Relaxed structures: Y2PtCu4Ga3

One point defect at a time was put into Y2PtCu4Ga3: Pt-on-Ga antisite (5-fold site); Ga-on-Y antisite. The perfect cell has 30 atoms. Its lattice was held, and the atoms relaxed.

Y2PtCu4Ga3 (P-4m2), relaxed in r2SCAN:
{"group": "P-4m2", "cell": {"a": 4.019, "c": 10.415}, "sites": [["Cu", "1c", 0.5, 0.5, 0.5], ["Cu", "1d", 0, 0, 0.5], ["Cu", "2g", 0, 0.5, 0.1455], ["Ga", "1b", 0.5, 0.5, 0], ["Ga", "2g", 0, 0.5, 0.3722], ["Pt", "1a", 0, 0, 0], ["Y", "2g", 0, 0.5, 0.7496]]}

Y2PtCu4Ga3 (P-4m2), relaxed in PBEsol:
{"group": "P-4m2", "cell": {"a": 3.975, "c": 10.429}, "sites": [["Cu", "1c", 0.5, 0.5, 0.5], ["Cu", "1d", 0, 0, 0.5], ["Cu", "2g", 0, 0.5, 0.1465], ["Ga", "1b", 0.5, 0.5, 0], ["Ga", "2g", 0, 0.5, 0.3712], ["Pt", "1a", 0, 0, 0], ["Y", "2g", 0, 0.5, 0.75]]}

A neutral Pt-on-Ga antisite (5-fold site) in Y2PtCu4Ga3 (P-4m2), 30-atom cell, relaxed in r2SCAN:
30
Lattice="4.0188 4.0188 0 -8.0375 4.0188 0 0 0 10.4148" pbc="T T T"
Ga -2.229 2.102 0.036
Pt -0.132 4.273 0.036
Ga -5.808 5.936 0.036
Pt -3.887 7.783 0.036
Cu 2.009 4.019 1.352
Cu -5.931 3.997 1.58
Cu -2.107 4.041 1.58
Y 0 2.009 2.371
Y -4.001 6.037 2.69
Y -0.018 6.019 2.69
Ga 2.009 4.019 3.711
Ga -6.049 4.05 3.911
Ga -1.989 3.988 3.911
Cu -0.067 0.138 5.156
Cu -1.875 1.94 5.175
Cu 1.875 2.078 5.175
Cu 0.067 3.881 5.156
Cu -4.019 4.019 5.195
Cu -2.009 6.028 5.188
Ga 0.055 5.968 6.411
Ga -4.073 6.089 6.411
Pt 0 2.009 6.928
Y -1.937 3.957 7.745
Y -6.1 4.081 7.745
Y 2.009 4.019 7.952
Cu -4.079 2.108 8.737
Cu -3.959 5.929 8.737
Cu 0 2.009 9.396
Pt -4.019 4.019 10.36
Ga -2.009 6.028 10.4

A neutral Pt-on-Ga antisite (5-fold site) in Y2PtCu4Ga3 (P-4m2), 30-atom cell, relaxed in PBEsol:
30
Lattice="3.975 3.975 0 -7.9501 3.975 0 0 0 10.4289" pbc="T T T"
Ga -2.186 2.076 0.038
Pt -0.123 4.218 0.035
Ga -5.764 5.874 0.038
Pt -3.852 7.707 0.035
Cu 1.988 3.975 1.376
Cu -5.872 3.949 1.587
Cu -2.078 4.001 1.587
Y 0 1.988 2.379
Y -3.961 5.969 2.688
Y -0.014 5.956 2.688
Ga 1.988 3.975 3.714
Ga -1.964 3.946 3.904
Ga -5.986 4.004 3.904
Cu -0.065 0.135 5.169
Cu -1.854 1.921 5.183
Cu 1.854 2.054 5.183
Cu 0.065 3.841 5.169
Cu -3.975 3.975 5.196
Cu -1.988 5.963 5.195
Ga 0.055 5.906 6.433
Ga -4.03 6.019 6.433
Pt 0 1.988 6.935
Y -1.917 3.916 7.755
Y -6.033 4.034 7.755
Y 1.988 3.975 7.958
Cu -4.031 2.086 8.749
Cu -3.919 5.864 8.749
Cu 0 1.988 9.378
Pt -3.975 3.975 10.382
Ga -1.988 5.963 10.411

A neutral Ga-on-Y antisite in Y2PtCu4Ga3 (P-4m2), 30-atom cell, relaxed in r2SCAN:
30
Lattice="4.0188 4.0188 0 -8.0375 4.0188 0 0 0 10.4148" pbc="T T T"
Pt 0.236 4.011 0.023
Pt 3.782 4.026 0.023
Pt -4.019 4.019 0.074
Ga -2.009 6.028 0.1
Cu -1.858 3.888 1.453
Cu -6.18 4.149 1.453
Ga 0 2.009 1.778
Cu 2.009 4.019 1.812
Y -4.037 2.023 2.589
Y -4.001 6.014 2.589
Ga -6.046 4.04 3.799
Ga -1.992 3.997 3.799
Ga 2.009 4.019 4.144
Cu -2.009 6.028 5.143
Cu -4.019 4.019 5.155
Cu -2.071 2.126 5.292
Cu -0.119 4.087 5.308
Cu -5.967 5.912 5.292
Cu -3.9 7.97 5.308
Ga 0 2.009 6.523
Ga -4.091 2.087 6.585
Ga -3.946 5.95 6.585
Y 2.009 4.019 7.751
Y -6.043 4.037 7.922
Y -1.994 4.001 7.922
Cu 0 2.009 8.898
Cu -3.907 6.045 8.92
Cu -0.112 6.012 8.92
Ga -2.123 1.959 10.322
Ga -5.915 6.078 10.322

A neutral Ga-on-Y antisite in Y2PtCu4Ga3 (P-4m2), 30-atom cell, relaxed in PBEsol:
30
Lattice="3.975 3.975 0 -7.9501 3.975 0 0 0 10.4289" pbc="T T T"
Pt 0.196 3.958 0.005
Pt 3.779 3.992 0.005
Pt -3.975 3.975 0.089
Ga -1.988 5.963 0.102
Cu -1.846 3.854 1.479
Cu -6.104 4.096 1.479
Cu 1.988 3.975 1.753
Ga 0 1.988 1.907
Y -3.992 2.003 2.59
Y -3.959 5.947 2.59
Ga -1.949 3.939 3.809
Ga -6.001 4.011 3.809
Ga 1.988 3.975 4.071
Cu -1.988 5.963 5.15
Cu -3.975 3.975 5.153
Cu -2.06 2.073 5.299
Cu -0.085 4.054 5.312
Cu -5.89 5.877 5.299
Cu -3.89 7.871 5.312
Ga 0 1.988 6.53
Ga -4.053 2.073 6.613
Ga -3.897 5.877 6.613
Y 1.988 3.975 7.772
Y -5.984 3.997 7.918
Y -1.966 3.953 7.918
Cu 0 1.988 8.888
Cu -3.869 5.967 8.932
Cu -0.106 5.958 8.932
Ga -2.08 1.947 10.338
Ga -5.87 6.003 10.338
